Relaxed structures: CaAgAs

A uniaxial stress strained CaAgAs along [11-20]. Positive strain is tensile. Indices refer to the conventional cell of the ordered crystal (P63/mmc). The atoms and the rest of the lattice relaxed, so that the only stress is the imposed one.

CaAgAs (P63/mmc), relaxed in r2SCAN (VASP):
{"group": "P6_3/mmc", "cell": {"a": 4.46, "c": 7.796}, "sites": [["Ag", "2d", "1/3", "2/3", 0.75], ["As", "2c", "1/3", "2/3", 0.25], ["Ca", "2a", 0, 0, 0]]}

CaAgAs (P63/mmc), +1% uniaxial strain along [11-20], relaxed in r2SCAN (VASP):
{"group": "Cmcm", "cell": {"a": 4.505, "b": 7.692, "c": 7.783}, "sites": [["Ag", "4c", 0, 0.3336, 0.25], ["As", "4c", 0, 0.3312, 0.75], ["Ca", "4a", 0, 0, 0]]}

CaAgAs (P63/mmc), +1% uniaxial strain along [11-20], relaxed in PBEsol (VASP):
{"group": "Cmcm", "cell": {"a": 4.468, "b": 7.625, "c": 7.655}, "sites": [["Ag", "4c", 0, 0.3335, 0.25], ["As", "4c", 0, 0.3312, 0.75], ["Ca", "4a", 0, 0, 0]]}

CaAgAs (P63/mmc), +2% uniaxial strain along [11-20], relaxed in r2SCAN (VASP):
{"group": "Cmcm", "cell": {"a": 4.549, "b": 7.661, "c": 7.773}, "sites": [["Ag", "4c", 0, 0.3338, 0.25], ["As", "4c", 0, 0.3291, 0.75], ["Ca", "4a", 0, 0, 0]]}

CaAgAs (P63/mmc), +2% uniaxial strain along [11-20], relaxed in PBEsol (VASP):
{"group": "Cmcm", "cell": {"a": 4.513, "b": 7.596, "c": 7.638}, "sites": [["Ag", "4c", 0, 0.3337, 0.25], ["As", "4c", 0, 0.3294, 0.75], ["Ca", "4a", 0, 0, 0]]}

CaAgAs (P63/mmc), +3% uniaxial strain along [11-20], relaxed in r2SCAN (VASP):
{"group": "Cmcm", "cell": {"a": 4.594, "b": 7.632, "c": 7.76}, "sites": [["Ag", "4c", 0, 0.3341, 0.25], ["As", "4c", 0, 0.3272, 0.75], ["Ca", "4a", 0, 0, 0]]}

CaAgAs (P63/mmc), +3% uniaxial strain along [11-20], relaxed in PBEsol (VASP):
{"group": "Cmcm", "cell": {"a": 4.557, "b": 7.57, "c": 7.621}, "sites": [["Ag", "4c", 0, 0.334, 0.25], ["As", "4c", 0, 0.3277, 0.75], ["Ca", "4a", 0, 0, 0]]}

CaAgAs (P63/mmc), +3% uniaxial strain along [11-20], other dimensions held, relaxed in r2SCAN (VASP):
{"group": "Cmcm", "cell": {"a": 4.594, "b": 7.725, "c": 7.795}, "sites": [["Ag", "4c", 0, 0.3342, 0.25], ["As", "4c", 0, 0.3286, 0.75], ["Ca", "4a", 0, 0, 0]]}

CaAgAs (P63/mmc), +3% uniaxial strain along [11-20], other dimensions held, relaxed in PBEsol (VASP):
{"group": "Cmcm", "cell": {"a": 4.557, "b": 7.663, "c": 7.669}, "sites": [["Ag", "4c", 0, 0.3342, 0.25], ["As", "4c", 0, 0.329, 0.75], ["Ca", "4a", 0, 0, 0]]}
